Relaxed structures: Cr3Ir

The amount of Mg in Cr3Ir was varied, by putting it in place of one Ir atom in cells of 32 and 16 atoms. In each cell the atoms and the lattice relaxed.

Mg substituting for Ir in Cr3Ir (Pm-3n), 12.5% Mg, relaxed in r2SCAN (our DFT code):
{"group": "Im-3", "cell": {"a": 9.237}, "sites": [["Cr", "24g", 0, 0.2478, 0.3721], ["Cr", "24g", 0, 0.252, 0.1287], ["Ir", "6b", 0, 0, 0.5], ["Ir", "8c", 0.25, 0.25, 0.25], ["Mg", "2a", 0, 0, 0]]}

Mg substituting for Ir in Cr3Ir (Pm-3n), 12.5% Mg, relaxed in PBEsol (our DFT code):
{"group": "Im-3", "cell": {"a": 9.194}, "sites": [["Cr", "24g", 0, 0.2484, 0.3735], ["Cr", "24g", 0, 0.2521, 0.1264], ["Ir", "6b", 0, 0, 0.5], ["Ir", "8c", 0.25, 0.25, 0.25], ["Mg", "2a", 0, 0, 0]]}

Mg substituting for Ir in Cr3Ir (Pm-3n), 12.5% Mg, relaxed in r2SCAN+SOC (our DFT code):
{"group": "Im-3", "cell": {"a": 9.236}, "sites": [["Cr", "24g", 0, 0.2477, 0.3719], ["Cr", "24g", 0, 0.2521, 0.129], ["Ir", "6b", 0, 0, 0.5], ["Ir", "8c", 0.25, 0.25, 0.25], ["Mg", "2a", 0, 0, 0]]}

Mg substituting for Ir in Cr3Ir (Pm-3n), 12.5% Mg, relaxed in r2SCAN-L (VASP):
{"group": "Im-3", "cell": {"a": 9.244}, "sites": [["Cr", "24g", 0, 0.2479, 0.3721], ["Cr", "24g", 0, 0.2515, 0.1282], ["Ir", "6b", 0, 0, 0.5], ["Ir", "8c", 0.25, 0.25, 0.25], ["Mg", "2a", 0, 0, 0]]}

Mg substituting for Ir in Cr3Ir (Pm-3n), 12.5% Mg, relaxed in HSE06 (our DFT code):
{"group": "Im-3", "cell": {"a": 9.191}, "sites": [["Cr", "24g", 0, 0.2473, 0.3678], ["Cr", "24g", 0, 0.2511, 0.1352], ["Ir", "6b", 0, 0, 0.5], ["Ir", "8c", 0.25, 0.25, 0.25], ["Mg", "2a", 0, 0, 0]]}

Mg substituting for Ir in Cr3Ir (Pm-3n), 25% Mg, relaxed in r2SCAN (our DFT code) (doubtful):
{"group": "Fm-3", "cell": {"a": 9.257}, "sites": [["Cr", "48h", 0, 0.2465, 0.3701], ["Ir", "4b", 0, 0, 0.5], ["Ir", "8c", 0.25, 0.25, 0.25], ["Mg", "4a", 0, 0, 0]]}

Mg substituting for Ir in Cr3Ir (Pm-3n), 25% Mg, relaxed in PBEsol (our DFT code):
{"group": "Fm-3", "cell": {"a": 9.21}, "sites": [["Cr", "48h", 0, 0.2469, 0.3724], ["Ir", "4b", 0, 0, 0.5], ["Ir", "8c", 0.25, 0.25, 0.25], ["Mg", "4a", 0, 0, 0]]}

Mg substituting for Ir in Cr3Ir (Pm-3n), 25% Mg, relaxed in r2SCAN+SOC (our DFT code):
{"group": "Fm-3", "cell": {"a": 9.257}, "sites": [["Cr", "48h", 0, 0.2464, 0.3699], ["Ir", "4b", 0, 0, 0.5], ["Ir", "8c", 0.25, 0.25, 0.25], ["Mg", "4a", 0, 0, 0]]}

Mg substituting for Ir in Cr3Ir (Pm-3n), 25% Mg, relaxed in r2SCAN-L (VASP):
{"group": "Fm-3", "cell": {"a": 9.26}, "sites": [["Cr", "48h", 0, 0.2471, 0.3706], ["Ir", "4b", 0, 0, 0.5], ["Ir", "8c", 0.25, 0.25, 0.25], ["Mg", "4a", 0, 0, 0]]}

Mg substituting for Ir in Cr3Ir (Pm-3n), 25% Mg, relaxed in HSE06 (our DFT code):
{"group": "Fm-3", "cell": {"a": 9.238}, "sites": [["Cr", "48h", 0, 0.2449, 0.3629], ["Ir", "4b", 0, 0, 0.5], ["Ir", "8c", 0.25, 0.25, 0.25], ["Mg", "4a", 0, 0, 0]]}
